Relaxed structures: Ta3WSi2

In Ta3WSi2, every Ta atom was replaced by V or Zr. Each began in the structure of Ta3WSi2, and the atoms and the lattice relaxed within its symmetry.

Ta3WSi2 (Fmm2), relaxed in r2SCAN (our DFT code):
{"group": "Fmm2", "cell": {"a": 5.037, "b": 8.597, "c": 8.647}, "sites": [["Si", "8b", 0.25, 0.25, 0.252], ["Ta", "4a", 0, 0, 0.1595], ["Ta", "8c", 0, 0.1637, 0.502], ["W", "4a", 0, 0, 0.8325]]}

Ta3WSi2 (Fmm2), relaxed in PBEsol (our DFT code):
{"group": "Fmm2", "cell": {"a": 5.024, "b": 8.552, "c": 8.615}, "sites": [["Si", "8b", 0.25, 0.25, 0.2519], ["Ta", "4a", 0, 0, 0.159], ["Ta", "8c", 0, 0.1633, 0.5019], ["W", "4a", 0, 0, 0.8332]]}

Ta3WSi2 (Fmm2), relaxed in TM (VASP):
{"group": "Fmm2", "cell": {"a": 5.021, "b": 8.58, "c": 8.634}, "sites": [["Si", "8b", 0.25, 0.25, 0.2519], ["Ta", "4a", 0, 0, 0.1596], ["Ta", "8c", 0, 0.1635, 0.5018], ["W", "4a", 0, 0, 0.8331]]}

Ta3WSi2 (Fmm2), relaxed in r2SCAN+SOC (our DFT code):
{"group": "Fmm2", "cell": {"a": 5.034, "b": 8.598, "c": 8.645}, "sites": [["Si", "8b", 0.25, 0.25, 0.2519], ["Ta", "4a", 0, 0, 0.1596], ["Ta", "8c", 0, 0.1636, 0.5019], ["W", "4a", 0, 0, 0.8329]]}

Ta3WSi2 (Fmm2), relaxed in HSE12s (our DFT code):
{"group": "Fmm2", "cell": {"a": 5.035, "b": 8.589, "c": 8.612}, "sites": [["Si", "8b", 0.25, 0.25, 0.2521], ["Ta", "4a", 0, 0, 0.16], ["Ta", "8c", 0, 0.1643, 0.5022], ["W", "4a", 0, 0, 0.8315]]}

Ta3WSi2 (Fmm2), relaxed in HSE06 (our DFT code):
{"group": "Fmm2", "cell": {"a": 5.042, "b": 8.597, "c": 8.619}, "sites": [["Si", "8b", 0.25, 0.25, 0.2521], ["Ta", "4a", 0, 0, 0.16], ["Ta", "8c", 0, 0.1643, 0.5022], ["W", "4a", 0, 0, 0.8315]]}

V3WSi2 (Fmm2), relaxed in PBEsol (our DFT code):
{"group": "Fmm2", "cell": {"a": 4.829, "b": 8.142, "c": 8.115}, "sites": [["Si", "8b", 0.25, 0.25, 0.2535], ["V", "4a", 0, 0, 0.8368], ["V", "8c", 0, 0.1587, 0.502], ["W", "4a", 0, 0, 0.1522]]}

V3WSi2 (Fmm2), relaxed in TM (VASP):
{"group": "Fmm2", "cell": {"a": 4.828, "b": 8.183, "c": 8.152}, "sites": [["Si", "8b", 0.25, 0.25, 0.2533], ["V", "4a", 0, 0, 0.8359], ["V", "8c", 0, 0.159, 0.5021], ["W", "4a", 0, 0, 0.1533]]}

V3WSi2 (Fmm2), relaxed in r2SCAN+SOC (our DFT code):
{"group": "Fmm2", "cell": {"a": 4.841, "b": 8.179, "c": 8.154}, "sites": [["Si", "8b", 0.25, 0.25, 0.2532], ["V", "4a", 0, 0, 0.8369], ["V", "8c", 0, 0.1592, 0.5019], ["W", "4a", 0, 0, 0.1529]]}

V3WSi2 (Fmm2), relaxed in HSE12s (our DFT code):
{"group": "Fmm2", "cell": {"a": 4.885, "b": 8.066, "c": 8.058}, "sites": [["Si", "8b", 0.25, 0.25, 0.254], ["V", "4a", 0, 0, 0.836], ["V", "8c", 0, 0.1552, 0.5035], ["W", "4a", 0, 0, 0.1489]]}

V3WSi2 (Fmm2), relaxed in HSE06 (our DFT code):
{"group": "Fmm2", "cell": {"a": 4.887, "b": 8.095, "c": 8.08}, "sites": [["Si", "8b", 0.25, 0.25, 0.2537], ["V", "4a", 0, 0, 0.8367], ["V", "8c", 0, 0.1558, 0.5028], ["W", "4a", 0, 0, 0.1501]]}

Zr3WSi2 (Fmm2), relaxed in PBEsol (our DFT code):
{"group": "Fmm2", "cell": {"a": 5.186, "b": 8.786, "c": 9.148}, "sites": [["Si", "8b", 0.25, 0.25, 0.2531], ["W", "4a", 0, 0, 0.8384], ["Zr", "4a", 0, 0, 0.155], ["Zr", "8c", 0, 0.1601, 0.5002]]}

Zr3WSi2 (Fmm2), relaxed in TM (VASP):
{"group": "Fmm2", "cell": {"a": 5.191, "b": 8.839, "c": 9.178}, "sites": [["Si", "8b", 0.25, 0.25, 0.2528], ["W", "4a", 0, 0, 0.838], ["Zr", "4a", 0, 0, 0.1562], ["Zr", "8c", 0, 0.1606, 0.5]]}

Zr3WSi2 (Fmm2), relaxed in r2SCAN+SOC (our DFT code):
{"group": "Fmm2", "cell": {"a": 5.213, "b": 8.864, "c": 9.224}, "sites": [["Si", "8b", 0.25, 0.25, 0.253], ["W", "4a", 0, 0, 0.8381], ["Zr", "4a", 0, 0, 0.1559], ["Zr", "8c", 0, 0.1603, 0.5]]}

Zr3WSi2 (Fmm2), relaxed in HSE12s (our DFT code):
{"group": "Fmm2", "cell": {"a": 5.207, "b": 8.841, "c": 9.177}, "sites": [["Si", "8b", 0.25, 0.25, 0.2525], ["W", "4a", 0, 0, 0.8388], ["Zr", "4a", 0, 0, 0.1565], ["Zr", "8c", 0, 0.1611, 0.4998]]}

Zr3WSi2 (Fmm2), relaxed in HSE06 (our DFT code):
{"group": "Fmm2", "cell": {"a": 5.213, "b": 8.841, "c": 9.179}, "sites": [["Si", "8b", 0.25, 0.25, 0.2525], ["W", "4a", 0, 0, 0.839], ["Zr", "4a", 0, 0, 0.1563], ["Zr", "8c", 0, 0.1611, 0.4998]]}

V3WSi2 (Fmm2), held on the lattice of Ta3WSi2, relaxed in r2SCAN (our DFT code):
{"group": "Fmm2", "cell": {"a": 5.037, "b": 8.597, "c": 8.647}, "sites": [["Si", "8b", 0.25, 0.25, 0.2482], ["V", "4a", 0, 0, 0.1623], ["V", "8c", 0, 0.1658, 0.4985], ["W", "4a", 0, 0, 0.8443]]}

V3WSi2 (Fmm2), held on the lattice of Ta3WSi2, relaxed in PBEsol (our DFT code):
{"group": "Fmm2", "cell": {"a": 5.024, "b": 8.552, "c": 8.615}, "sites": [["Si", "8b", 0.25, 0.25, 0.2479], ["V", "4a", 0, 0, 0.1623], ["V", "8c", 0, 0.1646, 0.4985], ["W", "4a", 0, 0, 0.8449]]}

V3WSi2 (Fmm2), held on the lattice of Ta3WSi2, relaxed in TM (VASP):
{"group": "Fmm2", "cell": {"a": 5.021, "b": 8.58, "c": 8.634}, "sites": [["Si", "8b", 0.25, 0.25, 0.2482], ["V", "4a", 0, 0, 0.1624], ["V", "8c", 0, 0.1651, 0.499], ["W", "4a", 0, 0, 0.8433]]}

V3WSi2 (Fmm2), held on the lattice of Ta3WSi2, relaxed in r2SCAN+SOC (our DFT code):
{"group": "Fmm2", "cell": {"a": 5.034, "b": 8.598, "c": 8.645}, "sites": [["Si", "8b", 0.25, 0.25, 0.2481], ["V", "4a", 0, 0, 0.1623], ["V", "8c", 0, 0.1653, 0.4985], ["W", "4a", 0, 0, 0.8443]]}

V3WSi2 (Fmm2), held on the lattice of Ta3WSi2, relaxed in HSE12s (our DFT code):
{"group": "Fmm2", "cell": {"a": 5.034, "b": 8.589, "c": 8.612}, "sites": [["Si", "8b", 0.25, 0.25, 0.2474], ["V", "4a", 0, 0, 0.1606], ["V", "8c", 0, 0.1637, 0.495], ["W", "4a", 0, 0, 0.8545]]}

V3WSi2 (Fmm2), held on the lattice of Ta3WSi2, relaxed in HSE06 (our DFT code):
{"group": "Fmm2", "cell": {"a": 5.042, "b": 8.597, "c": 8.619}, "sites": [["Si", "8b", 0.25, 0.25, 0.2477], ["V", "4a", 0, 0, 0.1608], ["V", "8c", 0, 0.1635, 0.4965], ["W", "4a", 0, 0, 0.8508]]}
